Relaxed structures: Sn2PtSSe5

In Sn2PtSSe5, one S atom in 4 was replaced by As or I. All runs used one cell of 36 atoms, in which the atoms and the lattice relaxed.

Sn2PtSSe5 (P3m1), relaxed in rev-vdW-DF2 (VASP):
{"group": "P3m1", "cell": {"a": 3.797, "c": 17.164}, "sites": [["Pt", "1a", 0, 0, 0.328], ["S", "1b", "1/3", "2/3", 0.2614], ["Se", "1b", "1/3", "2/3", 0.5588], ["Se", "1b", "1/3", "2/3", 0.9217], ["Se", "1c", "2/3", "1/3", 0.1105], ["Se", "1c", "2/3", "1/3", 0.4015], ["Se", "1c", "2/3", "1/3", 0.748], ["Sn", "1a", 0, 0, 0.0165], ["Sn", "1a", 0, 0, 0.6537]]}

Sn2PtSSe5 (P3m1), relaxed in optB88-vdW (CP2K):
{"group": "P3m1", "cell": {"a": 3.844, "c": 17.432}, "sites": [["Pt", "1a", 0, 0, 0.3272], ["S", "1b", "1/3", "2/3", 0.2612], ["Se", "1b", "1/3", "2/3", 0.5609], ["Se", "1b", "1/3", "2/3", 0.9222], ["Se", "1c", "2/3", "1/3", 0.1091], ["Se", "1c", "2/3", "1/3", 0.4005], ["Se", "1c", "2/3", "1/3", 0.7481], ["Sn", "1a", 0, 0, 0.016], ["Sn", "1a", 0, 0, 0.6548]]}

As substituting for S in Sn2PtSSe5 (P3m1), 1 in 4, relaxed in rev-vdW-DF2 (VASP):
{"group": "P3m1", "cell": {"a": 7.644, "c": 16.877}, "sites": [["As", "1a", 0, 0, 0.2538], ["Pt", "1b", "1/3", "2/3", 0.3241], ["Pt", "3d", 0.3389, 0.1694, 0.3247], ["S", "3d", 0.5022, 0.0043, 0.2598], ["Se", "1a", 0, 0, 0.5561], ["Se", "1a", 0, 0, 0.9231], ["Se", "1c", "2/3", "1/3", 0.114], ["Se", "1c", "2/3", "1/3", 0.41], ["Se", "1c", "2/3", "1/3", 0.7485], ["Se", "3d", 0.0012, 0.5006, 0.9231], ["Se", "3d", 0.0048, 0.5024, 0.5578], ["Se", "3d", 0.1648, 0.3296, 0.1154], ["Se", "3d", 0.165, 0.3299, 0.3966], ["Se", "3d", 0.1657, 0.3313, 0.7495], ["Sn", "1b", "1/3", "2/3", 0.019], ["Sn", "1b", "1/3", "2/3", 0.6564], ["Sn", "3d", 0.3334, 0.1667, 0.0185], ["Sn", "3d", 0.3335, 0.1667, 0.6528]]}

As substituting for S in Sn2PtSSe5 (P3m1), 1 in 4, relaxed in optB88-vdW (CP2K):
{"group": "P3m1", "cell": {"a": 7.739, "c": 17.164}, "sites": [["As", "1a", 0, 0, 0.2543], ["Pt", "1b", "1/3", "2/3", 0.3239], ["Pt", "3d", 0.3392, 0.1696, 0.3248], ["S", "3d", 0.5026, 0.0051, 0.2604], ["Se", "1a", 0, 0, 0.5582], ["Se", "1a", 0, 0, 0.9233], ["Se", "1c", "2/3", "1/3", 0.1121], ["Se", "1c", "2/3", "1/3", 0.4093], ["Se", "1c", "2/3", "1/3", 0.7485], ["Se", "3d", 0.0006, 0.5003, 0.9232], ["Se", "3d", 0.004, 0.502, 0.5597], ["Se", "3d", 0.1649, 0.3299, 0.3963], ["Se", "3d", 0.165, 0.33, 0.1134], ["Se", "3d", 0.166, 0.332, 0.7493], ["Sn", "1b", "1/3", "2/3", 0.0175], ["Sn", "1b", "1/3", "2/3", 0.6567], ["Sn", "3d", 0.3333, 0.1666, 0.0178], ["Sn", "3d", 0.3335, 0.1668, 0.6539]]}

I substituting for S in Sn2PtSSe5 (P3m1), 1 in 4, relaxed in rev-vdW-DF2 (VASP):
{"group": "P3m1", "cell": {"a": 7.647, "c": 17.288}, "sites": [["I", "1a", 0, 0, 0.2486], ["Pt", "1b", "1/3", "2/3", 0.3362], ["Pt", "3d", 0.3435, 0.1718, 0.3382], ["S", "3d", 0.5016, 0.0031, 0.2716], ["Se", "1a", 0, 0, 0.5578], ["Se", "1a", 0, 0, 0.9194], ["Se", "1c", "2/3", "1/3", 0.1063], ["Se", "1c", "2/3", "1/3", 0.4149], ["Se", "1c", "2/3", "1/3", 0.7446], ["Se", "3d", 0.167, 0.3341, 0.4095], ["Se", "3d", 0.1676, 0.3352, 0.7446], ["Se", "3d", 0.1715, 0.343, 0.1038], ["Se", "3d", 0.5015, 0.003, 0.5569], ["Se", "3d", 0.5033, 0.0066, 0.9165], ["Sn", "1b", "1/3", "2/3", 0.0038], ["Sn", "1b", "1/3", "2/3", 0.6507], ["Sn", "3d", 0.333, 0.1665, 0.6523], ["Sn", "3d", 0.334, 0.167, 0.0125]]}

I substituting for S in Sn2PtSSe5 (P3m1), 1 in 4, relaxed in optB88-vdW (CP2K):
{"group": "P3m1", "cell": {"a": 7.746, "c": 17.561}, "sites": [["I", "1a", 0, 0, 0.2467], ["Pt", "1b", "1/3", "2/3", 0.3354], ["Pt", "3d", 0.3448, 0.1724, 0.3378], ["S", "3d", 0.5022, 0.0044, 0.2717], ["Se", "1a", 0, 0, 0.5591], ["Se", "1a", 0, 0, 0.9204], ["Se", "1c", "2/3", "1/3", 0.1059], ["Se", "1c", "2/3", "1/3", 0.4145], ["Se", "1c", "2/3", "1/3", 0.7443], ["Se", "3d", 0.167, 0.3339, 0.4084], ["Se", "3d", 0.1675, 0.335, 0.744], ["Se", "3d", 0.1724, 0.3449, 0.1029], ["Se", "3d", 0.5013, 0.0027, 0.5583], ["Se", "3d", 0.5021, 0.0043, 0.9176], ["Sn", "1b", "1/3", "2/3", 0.0036], ["Sn", "1b", "1/3", "2/3", 0.6517], ["Sn", "3d", 0.3331, 0.1666, 0.6525], ["Sn", "3d", 0.3339, 0.1669, 0.0128]]}
